Computed properties of Ti4SnS10 (C2/m)

This crystal was built from Hf4SnS10 (C2/m; itself made from HfS2 by substitution) by replacing Hf by Ti.

Method
Structure relaxed by r2SCAN+D3(BJ) in the program VASP. Also run on that structure: the hybrid HSE06+D3(BJ) (VASP). Relaxed separately: rev-vdW-DF2 (VASP).

Computing times, on virtual CPUs of a shared Intel Xeon server
Method | k-points | One run
r2SCAN+D3(BJ) (VASP) | 7×7×2 | not given
r2SCAN+D3(BJ) (GPAW) | 7×7×2 | 21 min on 8 CPUs
rev-vdW-DF2 (VASP) | 7×7×2 | not given
SCAN (VASP) | 7×7×2 | not given
HSE06+D3(BJ) (VASP) | 4×4×1 | not given
One run is the wall time to compute the 15-atom cell from scratch, at fixed geometry with those k-points, plus any analysis of its bands, orbitals and charges, which differs between methods.

The formation energy's elemental references include the S8 molecule.

Structure
{"space_group": "C2/m (No. 12)", "abc_angstrom": [12.904, 3.464, 13.434], "angles": [90, 91.6, 90], "sites": [["S", "4i", 0.3302, 0, 0.0812], ["S", "4i", 0.0691, 0, 0.1105], ["S", "4i", 0.4656, 0, 0.3079], ["S", "4i", 0.2739, 0, 0.7247], ["S", "4i", 0.1359, 0, 0.4709], ["Sn", "2d", 0, 0.5, 0.5], ["Ti", "4i", 0.0933, 0, 0.2853], ["Ti", "4i", 0.7019, 0, 0.0986]]}

Properties
Property | Method and value
Band gap (eV) | r2SCAN+D3(BJ) gives 0.45, HSE06+D3(BJ) gives 0.94, rev-vdW-DF2 gives 0.13
Formation energy (eV/atom) | r2SCAN+D3(BJ) gives −1.350, rev-vdW-DF2 gives −1.249
Volume per atom (Å³) | r2SCAN+D3(BJ) gives 20.01, rev-vdW-DF2 gives 19.87
Harmonic-mean hole mass (m_e) | r2SCAN+D3(BJ) gives 0.78

In r2SCAN+D3(BJ) the gap is nearly direct; the valence edge is mainly S p; the conduction edge is mainly Ti d. The machine-learned potential PET-OMAD-S+D3(BJ) disagrees on the volume per atom, giving 17.84 Å³.

Stability
At 0 K, the machine-learned potential PET-OMAD-S+D3(BJ) finds no imaginary vibration in a supercell of 30 atoms.